Relaxed structures: Ta4AlC3

The amount of O in Ta4AlC3 was varied, by putting it in place of one C atom (site 2 of 2) in cells of 64 and 16 atoms. In each cell the atoms and the lattice relaxed.

Ta4AlC3 (P63/mmc), relaxed in SOGGA11 (VASP):
{"group": "P6_3/mmc", "cell": {"a": 3.158, "c": 24.369}, "sites": [["Al", "2c", "1/3", "2/3", 0.25], ["C", "2a", 0, 0, 0], ["C", "4f", "1/3", "2/3", 0.6077], ["Ta", "4e", 0, 0, 0.1569], ["Ta", "4f", "1/3", "2/3", 0.055]]}

Ta4AlC3 (P63/mmc), relaxed in r2SCAN+D3(BJ) (our DFT code):
{"group": "P6_3/mmc", "cell": {"a": 3.114, "c": 24.076}, "sites": [["Al", "2c", "1/3", "2/3", 0.25], ["C", "2a", 0, 0, 0], ["C", "4f", "1/3", "2/3", 0.6081], ["Ta", "4e", 0, 0, 0.1577], ["Ta", "4f", "1/3", "2/3", 0.0553]]}

O substituting for C (site 2 of 2) in Ta4AlC3 (P63/mmc), 4.17% O, relaxed in r2SCAN (our DFT code):
{"group": "P3m1", "cell": {"a": 6.238, "c": 24.242}, "sites": [["Al", "1a", 0, 0, 0.25], ["Al", "1c", "2/3", "1/3", 0.751], ["Al", "3d", 0.1673, 0.3346, 0.7503], ["Al", "3d", 0.5003, 0.0005, 0.2498], ["C", "1a", 0, 0, 0.8926], ["C", "1b", "1/3", "2/3", 0.0002], ["C", "1b", "1/3", "2/3", 0.497], ["C", "1c", "2/3", "1/3", 0.1079], ["C", "1c", "2/3", "1/3", 0.3923], ["C", "3d", 0.1657, 0.3314, 0.3916], ["C", "3d", 0.1667, 0.3334, 0.1079], ["C", "3d", 0.3313, 0.1657, 0.5005], ["C", "3d", 0.3334, 0.1667, 0.0002], ["C", "3d", 0.5001, 0.0003, 0.8924], ["C", "3d", 0.5011, 0.0023, 0.6084], ["O", "1a", 0, 0, 0.6047], ["Ta", "1a", 0, 0, 0.0553], ["Ta", "1a", 0, 0, 0.4454], ["Ta", "1b", "1/3", "2/3", 0.1574], ["Ta", "1b", "1/3", "2/3", 0.3415], ["Ta", "1b", "1/3", "2/3", 0.6574], ["Ta", "1b", "1/3", "2/3", 0.8433], ["Ta", "1c", "2/3", "1/3", 0.5554], ["Ta", "1c", "2/3", "1/3", 0.945], ["Ta", "3d", 0.0002, 0.5001, 0.0553], ["Ta", "3d", 0.0041, 0.5021, 0.4456], ["Ta", "3d", 0.1667, 0.3335, 0.945], ["Ta", "3d", 0.1793, 0.3586, 0.5517], ["Ta", "3d", 0.3331, 0.1665, 0.8429], ["Ta", "3d", 0.3332, 0.1666, 0.3416], ["Ta", "3d", 0.3333, 0.1666, 0.1574], ["Ta", "3d", 0.3436, 0.1718, 0.6605]]}

O substituting for C (site 2 of 2) in Ta4AlC3 (P63/mmc), 4.17% O, relaxed in PBEsol (our DFT code):
{"group": "P3m1", "cell": {"a": 6.219, "c": 24.078}, "sites": [["Al", "1a", 0, 0, 0.2502], ["Al", "1c", "2/3", "1/3", 0.7501], ["Al", "3d", 0.1669, 0.3338, 0.75], ["Al", "3d", 0.5002, 0.0005, 0.25], ["C", "1a", 0, 0, 0.8921], ["C", "1b", "1/3", "2/3", 0.0001], ["C", "1b", "1/3", "2/3", 0.4988], ["C", "1c", "2/3", "1/3", 0.108], ["C", "1c", "2/3", "1/3", 0.3924], ["C", "3d", 0.1659, 0.3318, 0.3919], ["C", "3d", 0.1667, 0.3334, 0.108], ["C", "3d", 0.3314, 0.1657, 0.5006], ["C", "3d", 0.3335, 0.1668, 0.0001], ["C", "3d", 0.5001, 0.0002, 0.8921], ["C", "3d", 0.5007, 0.0014, 0.6082], ["O", "1a", 0, 0, 0.6052], ["Ta", "1a", 0, 0, 0.0552], ["Ta", "1a", 0, 0, 0.4455], ["Ta", "1b", "1/3", "2/3", 0.1573], ["Ta", "1b", "1/3", "2/3", 0.3422], ["Ta", "1b", "1/3", "2/3", 0.6571], ["Ta", "1b", "1/3", "2/3", 0.8431], ["Ta", "1c", "2/3", "1/3", 0.5551], ["Ta", "1c", "2/3", "1/3", 0.9449], ["Ta", "3d", 0.0003, 0.5001, 0.0551], ["Ta", "3d", 0.0021, 0.5011, 0.4453], ["Ta", "3d", 0.1667, 0.3334, 0.9449], ["Ta", "3d", 0.1763, 0.3526, 0.5532], ["Ta", "3d", 0.3332, 0.1666, 0.1573], ["Ta", "3d", 0.3334, 0.1667, 0.8427], ["Ta", "3d", 0.3338, 0.1669, 0.3426], ["Ta", "3d", 0.3411, 0.1706, 0.6589]]}

O substituting for C (site 2 of 2) in Ta4AlC3 (P63/mmc), 4.17% O, relaxed in SOGGA11 (VASP):
{"group": "P3m1", "cell": {"a": 6.31, "c": 24.373}, "sites": [["Al", "1a", 0, 0, 0.2502], ["Al", "1c", "2/3", "1/3", 0.75], ["Al", "3d", 0.1669, 0.3337, 0.7499], ["Al", "3d", 0.5003, 0.0006, 0.25], ["C", "1a", 0, 0, 0.8923], ["C", "1b", "1/3", "2/3", 0.0001], ["C", "1b", "1/3", "2/3", 0.4987], ["C", "1c", "2/3", "1/3", 0.1077], ["C", "1c", "2/3", "1/3", 0.3925], ["C", "3d", 0.1658, 0.3317, 0.3921], ["C", "3d", 0.1667, 0.3334, 0.1078], ["C", "3d", 0.3316, 0.1658, 0.5006], ["C", "3d", 0.3335, 0.1668, 0], ["C", "3d", 0.5001, 0.0003, 0.8923], ["C", "3d", 0.5007, 0.0013, 0.608], ["O", "1a", 0, 0, 0.6055], ["Ta", "1a", 0, 0, 0.0551], ["Ta", "1a", 0, 0, 0.4457], ["Ta", "1b", "1/3", "2/3", 0.157], ["Ta", "1b", "1/3", "2/3", 0.3423], ["Ta", "1b", "1/3", "2/3", 0.6569], ["Ta", "1b", "1/3", "2/3", 0.8434], ["Ta", "1c", "2/3", "1/3", 0.5552], ["Ta", "1c", "2/3", "1/3", 0.9449], ["Ta", "3d", 0.0003, 0.5001, 0.055], ["Ta", "3d", 0.0025, 0.5013, 0.4455], ["Ta", "3d", 0.1667, 0.3334, 0.945], ["Ta", "3d", 0.1769, 0.3538, 0.5528], ["Ta", "3d", 0.3332, 0.1666, 0.1571], ["Ta", "3d", 0.3333, 0.1667, 0.8429], ["Ta", "3d", 0.3335, 0.1668, 0.3427], ["Ta", "3d", 0.3426, 0.1713, 0.6591]]}

O substituting for C (site 2 of 2) in Ta4AlC3 (P63/mmc), 4.17% O, relaxed in r2SCAN+D3(BJ) (our DFT code):
{"group": "P3m1", "cell": {"a": 6.215, "c": 24.153}, "sites": [["Al", "1a", 0, 0, 0.2499], ["Al", "1c", "2/3", "1/3", 0.751], ["Al", "3d", 0.1674, 0.3348, 0.7504], ["Al", "3d", 0.5004, 0.0008, 0.2498], ["C", "1a", 0, 0, 0.8924], ["C", "1b", "1/3", "2/3", 0.0002], ["C", "1b", "1/3", "2/3", 0.4969], ["C", "1c", "2/3", "1/3", 0.108], ["C", "1c", "2/3", "1/3", 0.3921], ["C", "3d", 0.1658, 0.3315, 0.3914], ["C", "3d", 0.1667, 0.3334, 0.1081], ["C", "3d", 0.3313, 0.1657, 0.5005], ["C", "3d", 0.3334, 0.1667, 0.0002], ["C", "3d", 0.5001, 0.0003, 0.8923], ["C", "3d", 0.5012, 0.0023, 0.6086], ["O", "1a", 0, 0, 0.6048], ["Ta", "1a", 0, 0, 0.0554], ["Ta", "1a", 0, 0, 0.4452], ["Ta", "1b", "1/3", "2/3", 0.1578], ["Ta", "1b", "1/3", "2/3", 0.341], ["Ta", "1b", "1/3", "2/3", 0.6578], ["Ta", "1b", "1/3", "2/3", 0.843], ["Ta", "1c", "2/3", "1/3", 0.5555], ["Ta", "1c", "2/3", "1/3", 0.9449], ["Ta", "3d", 0.0002, 0.5001, 0.0554], ["Ta", "3d", 0.0041, 0.5021, 0.4455], ["Ta", "3d", 0.1667, 0.3334, 0.945], ["Ta", "3d", 0.1791, 0.3582, 0.5517], ["Ta", "3d", 0.3331, 0.1665, 0.8426], ["Ta", "3d", 0.3331, 0.1666, 0.3412], ["Ta", "3d", 0.3333, 0.1667, 0.1577], ["Ta", "3d", 0.3432, 0.1716, 0.6609]]}

O substituting for C (site 2 of 2) in Ta4AlC3 (P63/mmc), 4.17% O, relaxed in HSE06 (our DFT code):
{"group": "P3m1", "cell": {"a": 6.224, "c": 24.195}, "sites": [["Al", "1a", 0, 0, 0.25], ["Al", "1c", "2/3", "1/3", 0.7509], ["Al", "3d", 0.1672, 0.3345, 0.7503], ["Al", "3d", 0.5004, 0.0007, 0.2498], ["C", "1a", 0, 0, 0.8927], ["C", "1b", "1/3", "2/3", 0.0002], ["C", "1b", "1/3", "2/3", 0.4972], ["C", "1c", "2/3", "1/3", 0.1076], ["C", "1c", "2/3", "1/3", 0.3925], ["C", "3d", 0.1657, 0.3314, 0.3919], ["C", "3d", 0.1667, 0.3334, 0.1077], ["C", "3d", 0.3313, 0.1656, 0.5005], ["C", "3d", 0.3334, 0.1667, 0.0002], ["C", "3d", 0.5001, 0.0002, 0.8926], ["C", "3d", 0.5011, 0.0022, 0.6082], ["O", "1a", 0, 0, 0.6046], ["Ta", "1a", 0, 0, 0.0553], ["Ta", "1a", 0, 0, 0.4451], ["Ta", "1b", "1/3", "2/3", 0.1571], ["Ta", "1b", "1/3", "2/3", 0.3417], ["Ta", "1b", "1/3", "2/3", 0.6572], ["Ta", "1b", "1/3", "2/3", 0.8436], ["Ta", "1c", "2/3", "1/3", 0.5556], ["Ta", "1c", "2/3", "1/3", 0.945], ["Ta", "3d", 0.0002, 0.5001, 0.0553], ["Ta", "3d", 0.0045, 0.5023, 0.4458], ["Ta", "3d", 0.1667, 0.3335, 0.945], ["Ta", "3d", 0.1791, 0.3581, 0.5517], ["Ta", "3d", 0.3331, 0.1666, 0.8432], ["Ta", "3d", 0.3331, 0.1666, 0.3419], ["Ta", "3d", 0.3333, 0.1667, 0.157], ["Ta", "3d", 0.3432, 0.1716, 0.6602]]}

O substituting for C (site 2 of 2) in Ta4AlC3 (P63/mmc), 16.7% O, relaxed in r2SCAN (our DFT code) (doubtful: the cells may differ in a second way, such as a distortion that only some of them made, so their differences needn't come from the stated change):
16
Lattice="3.0766 -0.001 0.0968 -1.5392 2.666 0 0.7593 0.4384 24.8975" pbc="T T T"
C 0.13 0.086 0.071
Ta 0.087 1.838 1.446
C 1.585 0.925 2.767
Ta 1.547 2.681 4.013
Al -0.06 1.753 6.208
Ta 1.408 2.6 8.519
C 1.369 0.801 9.729
Ta -0.21 1.666 10.984
C 1.286 2.53 12.408
Ta 1.248 0.731 13.632
O 1.2 2.48 15.197
Ta 1.151 0.675 16.65
Al 2.619 1.522 18.912
Ta 1.011 0.594 21.122
C 0.972 2.349 22.365
Ta 2.47 1.436 23.687

O substituting for C (site 2 of 2) in Ta4AlC3 (P63/mmc), 16.7% O, relaxed in PBEsol (our DFT code) (doubtful: the cells may differ in a second way, such as a distortion that only some of them made, so their differences needn't come from the stated change):
16
Lattice="3.067 -0.001 0.0965 -1.5344 2.6576 0 0.7596 0.4386 24.7324" pbc="T T T"
C 0.132 0.086 0.063
Ta 0.089 1.833 1.43
C 1.582 0.924 2.748
Ta 1.544 2.674 3.981
Al -0.061 1.747 6.171
Ta 1.402 2.591 8.474
C 1.364 0.798 9.672
Ta -0.21 1.661 10.926
C 1.281 2.521 12.341
Ta 1.242 0.727 13.552
O 1.197 2.473 15.111
Ta 1.152 0.675 16.527
Al 2.616 1.52 18.776
Ta 1.011 0.594 20.972
C 0.973 2.344 22.204
Ta 2.466 1.434 23.522

O substituting for C (site 2 of 2) in Ta4AlC3 (P63/mmc), 16.7% O, relaxed in SOGGA11 (VASP) (doubtful: the cells may differ in a second way, such as a distortion that only some of them made, so their differences needn't come from the stated change):
16
Lattice="3.1112 -0.0011 0.098 -1.5565 2.696 0 0.7735 0.4466 25.0203" pbc="T T T"
C 0.134 0.088 0.063
Ta 0.091 1.86 1.442
C 1.606 0.937 2.771
Ta 1.568 2.713 4.022
Al -0.062 1.772 6.242
Ta 1.422 2.628 8.579
C 1.383 0.809 9.792
Ta -0.214 1.684 11.053
C 1.299 2.557 12.485
Ta 1.26 0.738 13.714
O 1.216 2.51 15.29
Ta 1.173 0.688 16.714
Al 2.657 1.544 18.988
Ta 1.029 0.605 21.222
C 0.991 2.38 22.468
Ta 2.506 1.457 23.798

O substituting for C (site 2 of 2) in Ta4AlC3 (P63/mmc), 16.7% O, relaxed in r2SCAN+D3(BJ) (our DFT code) (doubtful: the cells may differ in a second way, such as a distortion that only some of them made, so their differences needn't come from the stated change):
16
Lattice="3.0663 -0.0009 0.0963 -1.5339 2.6568 0 0.7561 0.4366 24.7991" pbc="T T T"
C 0.131 0.086 0.071
Ta 0.088 1.832 1.441
C 1.581 0.923 2.76
Ta 1.543 2.672 4.005
Al -0.061 1.746 6.184
Ta 1.402 2.591 8.478
C 1.364 0.797 9.688
Ta -0.21 1.66 10.94
C 1.28 2.521 12.36
Ta 1.242 0.727 13.583
O 1.194 2.471 15.139
Ta 1.148 0.673 16.587
Al 2.611 1.518 18.836
Ta 1.007 0.592 21.03
C 0.969 2.341 22.272
Ta 2.462 1.432 23.592

O substituting for C (site 2 of 2) in Ta4AlC3 (P63/mmc), 16.7% O, relaxed in HSE06 (our DFT code) (doubtful: the cells may differ in a second way, such as a distortion that only some of them made, so their differences needn't come from the stated change):
16
Lattice="3.0712 -0.0001 0.0965 -1.5357 2.6599 0 0.7577 0.4375 24.8482" pbc="T T T"
C 0.133 0.087 0.073
Ta 0.089 1.835 1.443
C 1.585 0.925 2.757
Ta 1.548 2.677 3.996
Al -0.061 1.748 6.197
Ta 1.406 2.595 8.51
C 1.365 0.798 9.714
Ta -0.211 1.661 10.96
C 1.281 2.523 12.382
Ta 1.242 0.727 13.605
O 1.195 2.474 15.158
Ta 1.148 0.673 16.606
Al 2.617 1.521 18.873
Ta 1.01 0.593 21.092
C 0.973 2.345 22.329
Ta 2.468 1.435 23.644
